Mg3Be4STe6 (R3m)

This crystal was derived from Cd3Hg4STe6 (R3m; itself made from HgTe by substitution) by replacing Cd by Mg, then replacing Hg by Be.

The geometry is from r2SCAN (VASP, 450 eV cutoff) under symmetry constraints. Single-point runs followed with the hybrid HSE06 (VASP). Values from PBEsol (VASP) and the machine-learned potential MACE-MPA-0 follow a separate relaxation.

Computing times, on virtual CPUs of a shared AMD EPYC server
Method | k-points | One run
r2SCAN (VASP) | 7×7×7 | 4 min on 8 CPUs
PBEsol (VASP) | 7×7×7 | 3.6 min on 2 CPUs
HSE06 (VASP) | 4×4×4 | 8.7 min on 16 CPUs
MACE-MPA-0 | n/a | under 1 s on 1 CPU
One run is the wall time to compute the 14-atom cell from scratch, at fixed geometry with those k-points, plus any analysis of its bands, orbitals and charges, which differs between methods.

Spin-orbit coupling is left out of the properties listed below, though the crystal holds Te. The formation energy's elemental references include the S8 molecule.

The crystal is trigonal (R3m). Its primitive cell in extended XYZ format, in Å:
14
Lattice="2.0727 3.59 0 -2.0727 3.59 0 0 -2.3933 24.1459" pbc="T T T"
S 0 4.787 11.489
Mg 0 0 20.426
Mg 0 0 10.771
Mg 0 4.787 3.523
Te 0 4.787 21.653
Te 0 0 17.633
Te 0 2.393 14.403
Te 0 0 7.972
Te 0 2.393 4.751
Te 0 4.787 0.729
Be 0 4.787 24.095
Be 0 2.393 16.847
Be 0 4.787 13.575
Be 0 2.393 7.192

Property | r2SCAN | HSE06 | PBEsol | MACE-MPA-0
Band gap (eV) | 2.15 | 2.52 | 1.52 | n/a
Formation energy (eV/atom) | −0.740 | n/a | −0.574 | −0.614
Volume per atom (Å³) | 25.67 | n/a | 25.15 | 26.09
Bulk modulus (GPa) | n/a | n/a | n/a | 54
Harmonic-mean electron mass (m_e) | 0.407 | n/a | 0.399 | n/a
Harmonic-mean hole mass (m_e) | 0.51 | n/a | 0.47 | n/a

In r2SCAN the gap is indirect; the valence edge is mainly Te p.

At 0 K, MACE-MPA-0 finds no imaginary vibration in a supercell of 56 atoms.